Crystal record: TiNb4CN4 (C2/m)

The starting structure is that of NbN (Fm-3m), with 1/5 of the Nb replaced by Ti and 1/5 of the N replaced by C in one ordered arrangement.

The geometry is from r2SCAN (VASP, 520 eV cutoff) under symmetry constraints. Values from PBEsol (VASP) and the machine-learned potential PET-OMat-S follow a separate relaxation.

Computing times, on virtual CPUs of a shared server
Method | k-points | One run
r2SCAN (VASP) | 10×10×10 | not given
r2SCAN (GPAW) | 10×10×10 | 78 min on 8 CPUs
PBEsol (VASP) | 10×10×10 | not given
r2SCAN+rVV10 (VASP) | 10×10×10 | not given
PET-OMat-S | n/a | under 1 s on 1 CPU
One run is the wall time to compute the 10-atom cell from scratch, at fixed geometry with those k-points, plus any analysis of its bands, orbitals and charges, which differs between methods.

The density of states is a broadened average over interpolated bands, and can be 20% or more from the value at the Fermi level itself. The formation energy's elemental references include diamond-cubic C. The k-mesh alone can make changes of about 3% in the density of states, so its trend here is hardly resolved.

The crystal is monoclinic (C2/m). Its primitive cell in POSCAR format:
TiNb4CN4
1.0
0 -3.0994 0
-5.1705 1.5497 0.0058
-1.3959 1.5497 -6.6336
C N Ti Nb
1 4 1 4
Direct
0 0.5 0.5
0.4045 0.7177 0.0913
0.5955 0.2823 0.9087
0.8011 0.8986 0.7036
0.1989 0.1014 0.2964
0 0 0
0.8068 0.4128 0.2008
0.1932 0.5872 0.7992
0.4078 0.2138 0.6018
0.5922 0.7862 0.3982

Property | Method and value
Formation energy (eV/atom) | r2SCAN gives −1.255, PBEsol gives −1.264, PET-OMat-S gives −1.040
Volume per atom (Å³) | r2SCAN gives 10.63, PBEsol gives 10.39, PET-OMat-S gives 10.89
Bulk modulus (GPa) | PET-OMat-S gives 265
Density of states at E_F (states/eV per atom) | r2SCAN gives 0.39, PBEsol gives 0.41

It has no band gap in r2SCAN, and the states at the Fermi level are mainly Nb d and Ti d. Local-orbital LDA in the program SIESTA disagrees on the formation energy, giving −1.625 eV/atom.

At 0 K, PET-OMat-S finds it unstable, with imaginary vibration in a supercell of 80 atoms (down to 124i cm⁻¹).